Relaxed structures: Au

In pure Au, one Au atom in 27 was replaced by Mn, Zn or Pd. All runs used one cell of 27 atoms, in which the atoms and the lattice relaxed.

Mn substituting for Au in Au (Fm-3m), 1 in 27, spin-polarized, relaxed in PBEsol (GPAW):
{"group": "Fm-3m", "cell": {"a": 12.289}, "sites": [["Au", "24e", 0, 0, 0.3335], ["Au", "32f", 0.1668, 0.1668, 0.3332], ["Au", "48h", 0, 0.1648, 0.1648], ["Mn", "4a", 0, 0, 0]]}

Zn substituting for Au in Au (Fm-3m), 1 in 27, relaxed in PBEsol (GPAW):
{"group": "Fm-3m", "cell": {"a": 12.284}, "sites": [["Au", "24e", 0, 0, 0.3336], ["Au", "32f", 0.1668, 0.1668, 0.3332], ["Au", "48h", 0, 0.1648, 0.1648], ["Zn", "4a", 0, 0, 0]]}

Pd substituting for Au in Au (Fm-3m), 1 in 27, relaxed in PBEsol (GPAW):
{"group": "Fm-3m", "cell": {"a": 12.284}, "sites": [["Au", "24e", 0, 0, 0.3332], ["Au", "32f", 0.1667, 0.1667, 0.3333], ["Au", "48h", 0, 0.1656, 0.1656], ["Pd", "4a", 0, 0, 0]]}
